Relaxed structures: Au6AgSn5

In Au6AgSn5, one Ag atom in 4 was replaced by Mg or Zn. All runs used one cell of 48 atoms, in which the atoms and the lattice relaxed.

Au6AgSn5 (Pm), relaxed in r2SCAN (doubtful: the cells may differ in a second way, such as a distortion that only some of them made, so their differences needn't come from the stated change):
{"group": "Pm", "cell": {"a": 4.223, "b": 5.678, "c": 11.319, "beta": 97.71}, "sites": [["Ag", "1a", 0.1471, 0, 0.2188], ["Au", "2c", 0.3348, 0.2493, 0.6658], ["Au", "2c", 0.6864, 0.2468, 0.3312], ["Au", "2c", 0.9783, 0.251, 0.0028], ["Sn", "1a", 0.4385, 0, 0.8916], ["Sn", "1a", 0.7927, 0, 0.5487], ["Sn", "1b", 0.2266, 0.5, 0.4413], ["Sn", "1b", 0.5205, 0.5, 0.1195], ["Sn", "1b", 0.8756, 0.5, 0.7806]]}

Au6AgSn5 (Pm), relaxed in PBEsol (doubtful: the cells may differ in a second way, such as a distortion that only some of them made, so their differences needn't come from the stated change):
{"group": "Pm", "cell": {"a": 4.222, "b": 5.62, "c": 11.11, "beta": 96.19}, "sites": [["Ag", "1a", 0.1796, 0, 0.2179], ["Au", "2c", 0.3355, 0.2497, 0.6657], ["Au", "2c", 0.7091, 0.2471, 0.3284], ["Au", "2c", 0.955, 0.2498, 0.0058], ["Sn", "1a", 0.4238, 0, 0.8922], ["Sn", "1a", 0.8022, 0, 0.5485], ["Sn", "1b", 0.2397, 0.5, 0.4391], ["Sn", "1b", 0.4869, 0.5, 0.1202], ["Sn", "1b", 0.8684, 0.5, 0.7821]]}

Au6AgSn5 (Pm), relaxed in HSE06 (doubtful: the cells may differ in a second way, such as a distortion that only some of them made, so their differences needn't come from the stated change):
{"group": "Pm", "cell": {"a": 4.215, "b": 5.684, "c": 11.237, "beta": 95.29}, "sites": [["Ag", "1a", 0.1893, 0, 0.2135], ["Au", "2c", 0.3338, 0.2489, 0.6663], ["Au", "2c", 0.7125, 0.2481, 0.3299], ["Au", "2c", 0.9528, 0.2511, 0.0038], ["Sn", "1a", 0.4273, 0, 0.8914], ["Sn", "1a", 0.8061, 0, 0.5466], ["Sn", "1b", 0.2386, 0.5, 0.4431], ["Sn", "1b", 0.4804, 0.5, 0.1233], ["Sn", "1b", 0.8602, 0.5, 0.7821]]}

Mg substituting for Ag in Au6AgSn5 (Pm), 1 in 4, relaxed in r2SCAN:
48
Lattice="-5.6597 8.4227 -0.085 5.6597 8.4227 -0.085 0 -1.9975 -11.2777" pbc="T T T"
Au -1.424 10.669 -11.379
Au 1.424 10.669 -11.379
Au -1.421 2.245 -11.293
Au 1.421 2.245 -11.293
Au -4.251 6.45 -11.327
Au 4.251 6.45 -11.327
Au -1.423 6.464 -11.346
Au 1.423 6.464 -11.346
Sn -2.819 4.372 -9.998
Sn 2.819 4.372 -9.998
Sn -2.837 8.569 -10.032
Sn 2.837 8.569 -10.032
Mg 0 14.777 -8.994
Ag 0 6.343 -8.886
Ag 0 10.552 -8.928
Ag 0 2.131 -8.838
Au -1.385 12.707 -7.7
Au 1.385 12.707 -7.7
Au -1.4 4.246 -7.587
Au 1.4 4.246 -7.587
Au -4.274 8.441 -7.631
Au 4.274 8.441 -7.631
Au -1.401 8.468 -7.631
Au 1.401 8.468 -7.631
Sn -2.818 6.369 -6.372
Sn 2.818 6.369 -6.372
Sn -2.82 10.587 -6.403
Sn 2.82 10.587 -6.403
Sn 0 8.447 -5.182
Sn 0 12.643 -5.23
Sn 0 0.024 -5.084
Sn 0 4.231 -5.139
Au -4.245 6.343 -3.851
Au 4.245 6.343 -3.851
Au -1.413 10.562 -3.875
Au 1.413 10.562 -3.875
Au -1.414 2.144 -3.799
Au 1.414 2.144 -3.799
Au -1.412 6.354 -3.835
Au 1.412 6.354 -3.835
Sn -2.833 8.471 -2.568
Sn 2.833 8.471 -2.568
Sn -2.827 4.262 -2.515
Sn 2.827 4.262 -2.515
Sn 0 14.746 -1.396
Sn 0 2.131 -1.258
Sn 0 6.339 -1.296
Sn 0 10.551 -1.34

Mg substituting for Ag in Au6AgSn5 (Pm), 1 in 4, relaxed in PBEsol:
48
Lattice="-5.6022 8.3653 -0.105 5.6022 8.3653 -0.105 0 -1.9566 -11.2261" pbc="T T T"
Au -4.206 6.446 -11.298
Au 4.206 6.446 -11.298
Au -1.404 6.468 -11.303
Au 1.404 6.468 -11.303
Au -1.406 10.642 -11.342
Au 1.406 10.642 -11.342
Au -1.402 2.273 -11.244
Au 1.402 2.273 -11.244
Sn -2.775 4.387 -9.969
Sn 2.775 4.387 -9.969
Sn -2.81 8.562 -10.011
Sn 2.81 8.562 -10.011
Mg 0 14.685 -8.989
Ag 0 6.295 -8.864
Ag 0 10.476 -8.914
Ag 0 2.116 -8.811
Au -1.374 12.614 -7.709
Au 1.374 12.614 -7.709
Au -1.385 4.218 -7.572
Au 1.385 4.218 -7.572
Au -4.227 8.404 -7.619
Au -1.386 8.41 -7.63
Au 1.386 8.41 -7.63
Au 4.227 8.404 -7.619
Sn -2.789 6.332 -6.366
Sn 2.789 6.332 -6.366
Sn -2.787 10.524 -6.404
Sn 2.787 10.524 -6.404
Sn 0 8.393 -5.186
Sn 0 12.565 -5.248
Sn 0 0.027 -5.063
Sn 0 4.203 -5.132
Au -1.398 10.502 -3.885
Au 1.398 10.502 -3.885
Au -1.402 2.134 -3.786
Au 1.402 2.134 -3.786
Au -4.2 6.307 -3.848
Au -1.399 6.314 -3.84
Au 1.399 6.314 -3.84
Au 4.2 6.307 -3.848
Sn -2.795 8.421 -2.565
Sn 2.795 8.421 -2.565
Sn -2.799 4.243 -2.497
Sn 2.799 4.243 -2.497
Sn 0 10.496 -1.368
Sn 0 14.657 -1.436
Sn 0 2.127 -1.268
Sn 0 6.311 -1.317

Mg substituting for Ag in Au6AgSn5 (Pm), 1 in 4, relaxed in HSE06:
48
Lattice="-5.6557 8.3696 -0.0953 5.6557 8.3696 -0.0953 0 -1.9721 -11.3735" pbc="T T T"
Au -1.425 10.631 -11.503
Au 1.425 10.631 -11.503
Au -1.423 2.254 -11.413
Au 1.423 2.254 -11.413
Au -4.243 6.431 -11.435
Au 4.243 6.431 -11.435
Sn -2.796 4.371 -10.074
Sn 2.796 4.371 -10.074
Sn -2.83 8.549 -10.109
Sn 2.83 8.549 -10.109
Mg 0 14.684 -9.111
Ag 0 6.29 -9
Ag 0 10.474 -9.041
Ag 0 2.106 -8.948
Au -1.39 12.631 -7.784
Au 1.39 12.631 -7.784
Au -4.265 8.384 -7.699
Au -1.405 8.406 -7.694
Au 1.405 8.406 -7.694
Au 4.265 8.384 -7.699
Au -1.404 4.215 -7.642
Au 1.404 4.215 -7.642
Sn -2.816 6.329 -6.395
Sn 2.816 6.329 -6.395
Sn -2.813 10.523 -6.442
Sn 2.813 10.523 -6.442
Sn 0 8.393 -5.252
Sn 0 12.563 -5.317
Sn 0 4.202 -5.202
Sn 0 0.021 -5.147
Au -4.245 6.303 -3.884
Au -1.41 6.317 -3.87
Au 1.41 6.317 -3.87
Au 4.245 6.303 -3.884
Au -1.41 10.5 -3.919
Au 1.41 10.5 -3.919
Au -1.411 2.131 -3.831
Au 1.411 2.131 -3.831
Sn -2.836 8.423 -2.586
Sn 2.836 8.423 -2.586
Sn -2.826 4.24 -2.533
Sn 2.826 4.24 -2.533
Sn 0 10.501 -1.387
Sn 0 14.667 -1.44
Sn 0 2.121 -1.285
Sn 0 6.311 -1.332
Au -1.424 8.428 -0.097
Au 1.424 8.428 -0.097

Zn substituting for Ag in Au6AgSn5 (Pm), 1 in 4, relaxed in r2SCAN:
48
Lattice="-5.6646 8.4157 -0.0737 5.6646 8.4157 -0.0737 0 -2.0115 -11.2336" pbc="T T T"
Au -1.419 10.683 -11.324
Au 1.419 10.683 -11.324
Au -1.419 2.177 -11.248
Au 1.419 2.177 -11.248
Au -4.261 6.43 -11.155
Au 4.261 6.43 -11.155
Sn -2.764 4.33 -9.963
Sn 2.764 4.33 -9.963
Sn -2.768 8.561 -9.993
Sn 2.768 8.561 -9.993
Ag 0 10.558 -8.859
Zn 0 14.749 -8.91
Ag 0 2.11 -8.781
Ag 0 6.336 -8.845
Au -4.279 8.351 -7.655
Au 4.279 8.351 -7.655
Au -1.384 12.757 -7.695
Au 1.384 12.757 -7.695
Au -1.399 8.455 -7.574
Au 1.399 8.455 -7.574
Au -1.399 4.239 -7.542
Au 1.399 4.239 -7.542
Sn -2.827 10.568 -6.41
Sn 2.827 10.568 -6.41
Sn -2.792 6.356 -6.31
Sn 2.792 6.356 -6.31
Sn 0 12.642 -5.217
Sn 0 0.01 -5.109
Sn 0 4.222 -5.097
Sn 0 8.435 -5.128
Au -1.417 10.555 -3.866
Au 1.417 10.555 -3.866
Au -1.415 2.116 -3.801
Au 1.415 2.116 -3.801
Au -4.251 6.341 -3.821
Au -1.412 6.348 -3.778
Au 1.412 6.348 -3.778
Au 4.251 6.341 -3.821
Sn -2.832 4.241 -2.51
Sn 2.832 4.241 -2.51
Sn -2.866 8.464 -2.518
Sn 2.866 8.464 -2.518
Sn 0 14.778 -1.358
Sn 0 2.083 -1.251
Sn 0 6.314 -1.255
Sn 0 10.563 -1.329
Au -1.424 8.457 -0.074
Au 1.424 8.457 -0.074

Zn substituting for Ag in Au6AgSn5 (Pm), 1 in 4, relaxed in PBEsol:
48
Lattice="-5.6065 8.3578 -0.1015 5.6065 8.3578 -0.1015 0 -1.9601 -11.1765" pbc="T T T"
Au -1.404 6.46 -11.273
Au 1.404 6.46 -11.273
Au -1.401 10.672 -11.295
Au 1.401 10.672 -11.295
Au -1.4 2.211 -11.195
Au 1.4 2.211 -11.195
Au -4.215 6.439 -11.119
Au 4.215 6.439 -11.119
Sn -2.732 8.566 -9.975
Sn 2.732 8.566 -9.975
Sn -2.719 4.361 -9.934
Sn 2.719 4.361 -9.934
Ag 0 10.481 -8.853
Zn 0 14.655 -8.916
Ag 0 6.292 -8.832
Ag 0 2.105 -8.749
Au -4.232 8.314 -7.654
Au 4.232 8.314 -7.654
Au -1.372 12.667 -7.715
Au 1.372 12.667 -7.715
Au -1.382 8.398 -7.575
Au 1.382 8.398 -7.575
Au -1.382 4.221 -7.524
Au 1.382 4.221 -7.524
Sn -2.798 10.508 -6.422
Sn 2.798 10.508 -6.422
Sn -2.771 6.325 -6.308
Sn 2.771 6.325 -6.308
Sn 0 12.561 -5.247
Sn 0 0.015 -5.092
Sn 0 4.203 -5.087
Sn 0 8.382 -5.136
Au -1.405 10.495 -3.886
Au 1.405 10.495 -3.886
Au -1.402 2.112 -3.792
Au 1.402 2.112 -3.792
Au -4.207 6.306 -3.824
Au -1.401 6.316 -3.783
Au 1.401 6.316 -3.783
Au 4.207 6.306 -3.824
Sn -2.803 4.226 -2.494
Sn 2.803 4.226 -2.494
Sn -2.836 8.421 -2.52
Sn 2.836 8.421 -2.52
Sn 0 10.51 -1.37
Sn 0 14.695 -1.411
Sn 0 2.073 -1.262
Sn 0 6.28 -1.28

Zn substituting for Ag in Au6AgSn5 (Pm), 1 in 4, relaxed in HSE06:
48
Lattice="-5.6593 8.3644 -0.0703 5.6593 8.3644 -0.0703 0 -2.0047 -11.3383" pbc="T T T"
Au -1.422 2.153 -11.367
Au 1.422 2.153 -11.367
Au -1.421 10.628 -11.437
Au 1.421 10.628 -11.437
Au -4.251 6.393 -11.273
Au 4.251 6.393 -11.273
Sn -2.75 8.511 -10.061
Sn 2.75 8.511 -10.061
Sn -2.747 4.305 -10.035
Sn 2.747 4.305 -10.035
Ag 0 6.286 -8.958
Ag 0 10.468 -8.96
Zn 0 14.647 -9.01
Ag 0 2.098 -8.887
Au -1.389 12.663 -7.754
Au 1.389 12.663 -7.754
Au -4.268 8.298 -7.715
Au 4.268 8.298 -7.715
Au -1.403 4.212 -7.594
Au 1.403 4.212 -7.594
Au -1.402 8.384 -7.621
Au 1.402 8.384 -7.621
Sn -2.824 10.496 -6.433
Sn 2.824 10.496 -6.433
Sn -2.799 6.309 -6.328
Sn 2.799 6.309 -6.328
Sn 0 12.559 -5.28
Sn 0 0.005 -5.178
Sn 0 4.197 -5.157
Sn 0 8.381 -5.184
Au -1.414 10.488 -3.888
Au 1.414 10.488 -3.888
Au -1.413 2.103 -3.837
Au 1.413 2.103 -3.837
Au -4.25 6.297 -3.847
Au -1.409 6.309 -3.802
Au 1.409 6.309 -3.802
Au 4.25 6.297 -3.847
Sn -2.83 4.211 -2.519
Sn 2.83 4.211 -2.519
Sn -2.87 8.411 -2.527
Sn 2.87 8.411 -2.527
Sn 0 14.7 -1.385
Sn 0 2.071 -1.288
Sn 0 6.274 -1.275
Sn 0 10.512 -1.348
Au -1.426 8.412 -0.093
Au 1.426 8.412 -0.093
